Relaxed structures: TiVW2N2

The Ti and V atoms of TiVW2N2 were arranged in different patterns on the sites that they share. All patterns used one cell of 12 atoms with 4 of these sites, and the atoms and the lattice relaxed.

TiVW2N2 (C2), relaxed in r2SCAN (VASP):
{"group": "C2", "cell": {"a": 5.961, "b": 7.783, "c": 4.214, "beta": 134.97}, "sites": [["N", "2a", 0, 0.0028, 0], ["N", "2b", 0, 0.244, 0.5], ["Ti", "2b", 0, 0.5138, 0.5], ["V", "2b", 0, 0.9799, 0.5], ["W", "2a", 0, 0.2732, 0], ["W", "2a", 0, 0.7361, 0]]}

TiVW2N2 (C2), relaxed in PBE (VASP):
{"group": "C2", "cell": {"a": 5.974, "b": 7.843, "c": 4.222, "beta": 134.91}, "sites": [["N", "2a", 0, 0.0025, 0], ["N", "2b", 0, 0.2446, 0.5], ["Ti", "2b", 0, 0.5122, 0.5], ["V", "2b", 0, 0.9824, 0.5], ["W", "2a", 0, 0.2698, 0], ["W", "2a", 0, 0.7384, 0]]}

TiVW2N2 (C222), relaxed in PBE (VASP):
{"group": "C222", "cell": {"a": 5.977, "b": 7.831, "c": 5.985}, "sites": [["N", "2a", 0, 0, 0], ["N", "2c", 0, 0.5, 0.5], ["N", "4k", 0.25, 0.25, 0.256], ["Ti", "4g", 0, 0.265, 0], ["V", "4h", 0, 0.2357, 0.5], ["W", "8l", 0.2461, 0.0161, 0.7444]]}

TiVW2N2 (C2221), relaxed in PBE (VASP):
{"group": "C222_1", "cell": {"a": 5.979, "b": 7.828, "c": 5.982}, "sites": [["N", "4a", 0.2427, 0, 0.5], ["N", "4b", 0, 0.245, 0.75], ["Ti", "4b", 0, 0.4866, 0.25], ["V", "4b", 0, 0.0165, 0.25], ["W", "8c", 0.246, 0.2339, 0.9999]]}
